Relaxed structures: HgGeSb2Te5

In HgGeSb2Te5, every Ge atom was replaced by Sn or Pb. Each began in the structure of HgGeSb2Te5, and the atoms and the lattice relaxed within its symmetry.

HgSnSb2Te5 (P3m1), held on the lattice of HgGeSb2Te5, relaxed in rev-vdW-DF2 (VASP):
{"group": "P3m1", "cell": {"a": 4.332, "c": 16.736}, "sites": [["Hg", "1c", "2/3", "1/3", 0.1106], ["Sb", "1b", "1/3", "2/3", 0.325], ["Sb", "1b", "1/3", "2/3", 0.6698], ["Sn", "1a", 0, 0, 0.8968], ["Te", "1a", 0, 0, 0.2119], ["Te", "1a", 0, 0, 0.5686], ["Te", "1b", "1/3", "2/3", 0.0055], ["Te", "1c", "2/3", "1/3", 0.4261], ["Te", "1c", "2/3", "1/3", 0.7857]]}
